Relaxed structures: LaRhH6

In LaRhH6, every La atom was replaced by Sc, Y or Lu. Each began in the structure of LaRhH6, and the atoms and the lattice relaxed within its symmetry.

LaRhH6 (R-3m), relaxed in LDA (GPAW):
{"group": "R-3m", "cell": {"a": 4.576, "c": 11.407}, "sites": [["H", "18h", 0.0169, 0.5084, 0.9098], ["La", "3a", 0, 0, 0], ["Rh", "3b", 0, 0, 0.5]]}

ScRhH6 (R-3m), relaxed in LDA (GPAW):
{"group": "R-3m", "cell": {"a": 4.129, "c": 11.135}, "sites": [["H", "18h", 0.0359, 0.518, 0.9186], ["Rh", "3b", 0, 0, 0.5], ["Sc", "3a", 0, 0, 0]]}

YRhH6 (R-3m), relaxed in LDA (GPAW):
{"group": "R-3m", "cell": {"a": 4.345, "c": 11.249}, "sites": [["H", "18h", 0.0282, 0.5141, 0.9129], ["Rh", "3b", 0, 0, 0.5], ["Y", "3a", 0, 0, 0]]}

LuRhH6 (R-3m), relaxed in LDA (GPAW):
{"group": "R-3m", "cell": {"a": 4.264, "c": 11.228}, "sites": [["H", "18h", 0.0314, 0.5157, 0.9144], ["Lu", "3a", 0, 0, 0], ["Rh", "3b", 0, 0, 0.5]]}

YRhH6 (R-3m), held on the lattice of LaRhH6, relaxed in r2SCAN (VASP):
{"group": "R-3m", "cell": {"a": 4.654, "c": 11.825}, "sites": [["H", "18h", 0.0022, 0.5011, 0.9122], ["Rh", "3b", 0, 0, 0.5], ["Y", "3a", 0, 0, 0]]}

YRhH6 (R-3m), held on the lattice of LaRhH6, relaxed in PBEsol (VASP):
{"group": "R-3m", "cell": {"a": 4.605, "c": 11.49}, "sites": [["H", "18h", 0.0109, 0.5055, 0.9129], ["Rh", "3b", 0, 0, 0.5], ["Y", "3a", 0, 0, 0]]}

YRhH6 (R-3m), held on the lattice of LaRhH6, relaxed in LDA (GPAW):
{"group": "R-3m", "cell": {"a": 4.576, "c": 11.407}, "sites": [["H", "18h", 0.0108, 0.5054, 0.9133], ["Rh", "3b", 0, 0, 0.5], ["Y", "3a", 0, 0, 0]]}
